Relaxed structures: W2Mo5

Films of W2Mo5 with (100) faces were cut to different thicknesses. Each has the bulk's composition, and bare surfaces. Indices refer to the conventional cell of the ordered crystal (C2/m). On the cubic axes of the simpler crystal in which Mo and W aren't told apart, (100) is of the type {332}. The in-plane lattice was held at the bulk's, and all atoms relaxed.

W2Mo5 (C2/m), relaxed in PBEsol (GPAW):
{"group": "C2/m", "cell": {"a": 9.414, "b": 4.432, "c": 5.2, "beta": 95.69}, "sites": [["Mo", "2a", 0, 0, 0], ["Mo", "4i", 0.0717, 0.5, 0.2857], ["Mo", "4i", 0.1427, 0, 0.5717], ["W", "4i", 0.2139, 0.5, 0.8568]]}

The (100) surface of W2Mo5 (C2/m), 4.7 Å film, relaxed in PBEsol (GPAW):
7
Lattice="4.4316 0 0 0 5.2005 0 0 0 17.0062" pbc="T T F"
W 0 4.585 6.769
Mo 2.216 3.336 7.333
Mo 0 1.838 7.827
Mo 2.216 0.463 8.503
Mo 0 4.29 9.18
Mo 2.216 2.791 9.673
W 0 1.543 10.237

The (100) surface of W2Mo5 (C2/m), 9.4 Å film, relaxed in PBEsol (GPAW):
14
Lattice="4.4316 0 0 0 5.2005 0 0 0 21.6869" pbc="T T F"
W 0 4.645 6.771
Mo 2.216 3.281 7.289
Mo 0 1.839 7.86
Mo 2.216 0.472 8.388
Mo 0 4.234 9.186
Mo 2.216 2.845 9.806
W 0 1.386 10.496
W 2.216 0.004 11.191
Mo 0 3.746 11.88
Mo 2.216 2.357 12.501
Mo 0 0.919 13.299
Mo 2.216 4.752 13.827
Mo 0 3.31 14.398
W 2.216 1.946 14.916

The (100) surface of W2Mo5 (C2/m), 14.0 Å film, relaxed in PBEsol (GPAW):
21
Lattice="4.4316 0 0 0 5.2005 0 0 0 26.3675" pbc="T T F"
W 0 4.643 6.773
Mo 2.216 3.294 7.288
Mo 0 1.834 7.865
Mo 2.216 0.476 8.402
Mo 0 4.221 9.184
Mo 2.216 2.836 9.822
W 0 1.389 10.497
W 2.216 5.183 11.176
Mo 0 3.759 11.879
Mo 2.216 2.342 12.51
Mo 0 0.927 13.184
Mo 2.216 4.712 13.857
Mo 0 3.295 14.488
W 2.216 1.871 15.192
W 0 0.465 15.871
Mo 2.216 4.219 16.546
Mo 0 2.833 17.184
Mo 2.216 1.378 17.965
Mo 0 0.02 18.503
Mo 2.216 3.76 19.079
W 0 2.411 19.595
